Relaxed structures: WNbSe2Te2

In WNbSe2Te2, every W atom was replaced by Sn, Hf, Ta or Pt. Each began in the structure of WNbSe2Te2, and the atoms and the lattice relaxed within its symmetry.

PtNbSe2Te2 (P3m1), unstable to distortion according to a learned potential, relaxed in PBE+D3(BJ) (VASP):
{"group": "P3m1", "cell": {"a": 3.596, "c": 12.208}, "sites": [["Nb", "1a", 0, 0, 0.2366], ["Pt", "1b", "1/3", "2/3", 0.7604], ["Se", "1a", 0, 0, 0.8836], ["Se", "1b", "1/3", "2/3", 0.1073], ["Te", "1a", 0, 0, 0.6224], ["Te", "1b", "1/3", "2/3", 0.3897]]}
